Relaxed structures: CoSnO3

In CoSnO3, a fraction x of the Co atoms was replaced by Cd. Every composition used one cell of 10 atoms with 2 of these sites, and the atoms and the lattice relaxed.

CoSnO3 (R-3), spin-polarized, relaxed in PBEsol (GPAW):
{"group": "R-3", "cell": {"a": 5.252, "c": 14.064}, "sites": [["Co", "6c", 0, 0, 0.355], ["O", "18f", 0.0003, 0.3014, 0.7506], ["Sn", "6c", 0, 0, 0.1465]]}
